Relaxed structures: Sr2Zn4GeSi3

In Sr2Zn4GeSi3, one Si atom in 12 (4-fold site) was replaced by Al or In. All runs used one cell of 40 atoms, in which the atoms and the lattice relaxed.

Sr2Zn4GeSi3 (P-4m2), relaxed in r2SCAN+SOC:
{"group": "P-4m2", "cell": {"a": 4.299, "c": 10.486}, "sites": [["Ge", "1c", 0.5, 0.5, 0.5], ["Si", "1d", 0, 0, 0.5], ["Si", "2g", 0, 0.5, 0.1321], ["Sr", "2g", 0, 0.5, 0.7524], ["Zn", "1a", 0, 0, 0], ["Zn", "1b", 0.5, 0.5, 0], ["Zn", "2g", 0, 0.5, 0.365]]}

Sr2Zn4GeSi3 (P-4m2), relaxed in HSEsol:
{"group": "P-4m2", "cell": {"a": 4.264, "c": 10.48}, "sites": [["Ge", "1c", 0.5, 0.5, 0.5], ["Si", "1d", 0, 0, 0.5], ["Si", "2g", 0, 0.5, 0.1333], ["Sr", "2g", 0, 0.5, 0.7515], ["Zn", "1a", 0, 0, 0], ["Zn", "1b", 0.5, 0.5, 0], ["Zn", "2g", 0, 0.5, 0.3647]]}

Sr2Zn4GeSi3 (P-4m2), relaxed in HSE06:
{"group": "P-4m2", "cell": {"a": 4.313, "c": 10.606}, "sites": [["Ge", "1c", 0.5, 0.5, 0.5], ["Si", "1d", 0, 0, 0.5], ["Si", "2g", 0, 0.5, 0.1333], ["Sr", "2g", 0, 0.5, 0.7516], ["Zn", "1a", 0, 0, 0], ["Zn", "1b", 0.5, 0.5, 0], ["Zn", "2g", 0, 0.5, 0.3646]]}

Al substituting for Si (4-fold site) in Sr2Zn4GeSi3 (P-4m2), 1 in 12, relaxed in r2SCAN:
{"group": "I-4m2", "cell": {"a": 8.589, "c": 21.08}, "sites": [["Al", "2a", 0, 0, 0], ["Ge", "8g", 0.2447, 0.2447, 0], ["Si", "2b", 0, 0, 0.5], ["Si", "4f", 0, 0.5, 0.5007], ["Si", "8i", 0, 0.25, 0.3165], ["Si", "8i", 0, 0.2509, 0.8152], ["Sr", "8i", 0, 0.2485, 0.6261], ["Sr", "8i", 0, 0.2512, 0.1279], ["Zn", "2c", 0, 0.5, 0.25], ["Zn", "2d", 0, 0.5, 0.75], ["Zn", "4e", 0, 0, 0.2507], ["Zn", "8h", 0.2499, 0.2501, 0.75], ["Zn", "8i", 0, 0.2512, 0.4337], ["Zn", "8i", 0, 0.252, 0.93]]}

Al substituting for Si (4-fold site) in Sr2Zn4GeSi3 (P-4m2), 1 in 12, relaxed in PBEsol:
{"group": "I-4m2", "cell": {"a": 8.508, "c": 20.927}, "sites": [["Al", "2a", 0, 0, 0], ["Ge", "8g", 0.246, 0.246, 0], ["Si", "2b", 0, 0, 0.5], ["Si", "4f", 0, 0.5, 0.5005], ["Si", "8i", 0, 0.2501, 0.3164], ["Si", "8i", 0, 0.2508, 0.8152], ["Sr", "8i", 0, 0.2486, 0.6268], ["Sr", "8i", 0, 0.251, 0.1282], ["Zn", "2c", 0, 0.5, 0.25], ["Zn", "2d", 0, 0.5, 0.75], ["Zn", "4e", 0, 0, 0.2506], ["Zn", "8h", 0.2499, 0.2501, 0.25], ["Zn", "8i", 0, 0.2511, 0.433], ["Zn", "8i", 0, 0.2526, 0.9298]]}

Al substituting for Si (4-fold site) in Sr2Zn4GeSi3 (P-4m2), 1 in 12, relaxed in HSEsol:
{"group": "I-4m2", "cell": {"a": 8.512, "c": 21.095}, "sites": [["Al", "2a", 0, 0, 0], ["Ge", "8g", 0.2459, 0.2459, 0], ["Si", "2b", 0, 0, 0.5], ["Si", "4f", 0, 0.5, 0.5005], ["Si", "8i", 0, 0.2501, 0.3169], ["Si", "8i", 0, 0.2509, 0.8158], ["Sr", "8i", 0, 0.2485, 0.626], ["Sr", "8i", 0, 0.251, 0.1276], ["Zn", "2c", 0, 0.5, 0.25], ["Zn", "2d", 0, 0.5, 0.75], ["Zn", "4e", 0, 0, 0.2506], ["Zn", "8h", 0.2499, 0.2501, 0.75], ["Zn", "8i", 0, 0.2514, 0.433], ["Zn", "8i", 0, 0.2522, 0.9299]]}

Al substituting for Si (4-fold site) in Sr2Zn4GeSi3 (P-4m2), 1 in 12, relaxed in HSE06:
{"group": "I-4m2", "cell": {"a": 8.615, "c": 21.328}, "sites": [["Al", "2a", 0, 0, 0], ["Ge", "8g", 0.2454, 0.2454, 0], ["Si", "2b", 0, 0, 0.5], ["Si", "4f", 0, 0.5, 0.5005], ["Si", "8i", 0, 0.2501, 0.317], ["Si", "8i", 0, 0.2509, 0.8158], ["Sr", "8i", 0, 0.2484, 0.626], ["Sr", "8i", 0, 0.251, 0.1275], ["Zn", "2c", 0, 0.5, 0.25], ["Zn", "2d", 0, 0.5, 0.75], ["Zn", "4e", 0, 0, 0.2507], ["Zn", "8h", 0.2499, 0.2501, 0.75], ["Zn", "8i", 0, 0.2513, 0.4332], ["Zn", "8i", 0, 0.2521, 0.9298]]}

In substituting for Si (4-fold site) in Sr2Zn4GeSi3 (P-4m2), 1 in 12, relaxed in r2SCAN:
{"group": "I-4m2", "cell": {"a": 8.632, "c": 21.095}, "sites": [["Ge", "8g", 0.2498, 0.2498, 0.5], ["In", "2a", 0, 0, 0], ["Si", "2b", 0, 0, 0.5], ["Si", "4f", 0, 0.5, 0.0004], ["Si", "8i", 0, 0.2498, 0.3157], ["Si", "8i", 0, 0.2517, 0.8151], ["Sr", "8i", 0, 0.247, 0.6276], ["Sr", "8i", 0, 0.2513, 0.1283], ["Zn", "2c", 0, 0.5, 0.25], ["Zn", "2d", 0, 0.5, 0.75], ["Zn", "4e", 0, 0, 0.2498], ["Zn", "8h", 0.2498, 0.2502, 0.75], ["Zn", "8i", 0, 0.2503, 0.4324], ["Zn", "8i", 0, 0.2624, 0.9295]]}

In substituting for Si (4-fold site) in Sr2Zn4GeSi3 (P-4m2), 1 in 12, relaxed in PBEsol:
{"group": "I-4m2", "cell": {"a": 8.547, "c": 20.951}, "sites": [["Ge", "8g", 0.2487, 0.2487, 0.5], ["In", "2a", 0, 0, 0], ["Si", "2b", 0, 0, 0.5], ["Si", "4f", 0, 0.5, 0.0008], ["Si", "8i", 0, 0.2498, 0.3156], ["Si", "8i", 0, 0.2516, 0.8152], ["Sr", "8i", 0, 0.2472, 0.6281], ["Sr", "8i", 0, 0.2512, 0.1285], ["Zn", "2c", 0, 0.5, 0.25], ["Zn", "2d", 0, 0.5, 0.75], ["Zn", "4e", 0, 0, 0.2496], ["Zn", "8h", 0.2498, 0.2502, 0.75], ["Zn", "8i", 0, 0.2501, 0.4317], ["Zn", "8i", 0, 0.2628, 0.9295]]}

In substituting for Si (4-fold site) in Sr2Zn4GeSi3 (P-4m2), 1 in 12, relaxed in r2SCAN+SOC:
{"group": "I-4m2", "cell": {"a": 8.631, "c": 21.093}, "sites": [["Ge", "8g", 0.2498, 0.2498, 0.5], ["In", "2a", 0, 0, 0], ["Si", "2b", 0, 0, 0.5], ["Si", "4f", 0, 0.5, 0.0004], ["Si", "8i", 0, 0.2498, 0.3157], ["Si", "8i", 0, 0.2517, 0.8151], ["Sr", "8i", 0, 0.2471, 0.6276], ["Sr", "8i", 0, 0.2513, 0.1283], ["Zn", "2c", 0, 0.5, 0.25], ["Zn", "2d", 0, 0.5, 0.75], ["Zn", "4e", 0, 0, 0.2498], ["Zn", "8h", 0.2498, 0.2502, 0.75], ["Zn", "8i", 0, 0.2503, 0.4324], ["Zn", "8i", 0, 0.2623, 0.9296]]}

In substituting for Si (4-fold site) in Sr2Zn4GeSi3 (P-4m2), 1 in 12, relaxed in HSEsol:
{"group": "I-4m2", "cell": {"a": 8.55, "c": 21.12}, "sites": [["Ge", "8g", 0.2491, 0.2491, 0.5], ["In", "2a", 0, 0, 0], ["Si", "2b", 0, 0, 0.5], ["Si", "4f", 0, 0.5, 0.0006], ["Si", "8i", 0, 0.2498, 0.3162], ["Si", "8i", 0, 0.2516, 0.8158], ["Sr", "8i", 0, 0.2472, 0.6274], ["Sr", "8i", 0, 0.251, 0.128], ["Zn", "2c", 0, 0.5, 0.25], ["Zn", "2d", 0, 0.5, 0.75], ["Zn", "4e", 0, 0, 0.2497], ["Zn", "8h", 0.2497, 0.2503, 0.75], ["Zn", "8i", 0, 0.2503, 0.4318], ["Zn", "8i", 0, 0.2617, 0.9295]]}

In substituting for Si (4-fold site) in Sr2Zn4GeSi3 (P-4m2), 1 in 12, relaxed in HSE06:
{"group": "I-4m2", "cell": {"a": 8.655, "c": 21.357}, "sites": [["Ge", "8g", 0.2494, 0.2494, 0.5], ["In", "2a", 0, 0, 0], ["Si", "2b", 0, 0, 0.5], ["Si", "4f", 0, 0.5, 0.0005], ["Si", "8i", 0, 0.2498, 0.3162], ["Si", "8i", 0, 0.2517, 0.8157], ["Sr", "8i", 0, 0.247, 0.6274], ["Sr", "8i", 0, 0.2511, 0.128], ["Zn", "2c", 0, 0.5, 0.25], ["Zn", "2d", 0, 0.5, 0.75], ["Zn", "4e", 0, 0, 0.2497], ["Zn", "8h", 0.2497, 0.2503, 0.75], ["Zn", "8i", 0, 0.2502, 0.4319], ["Zn", "8i", 0, 0.262, 0.9294]]}
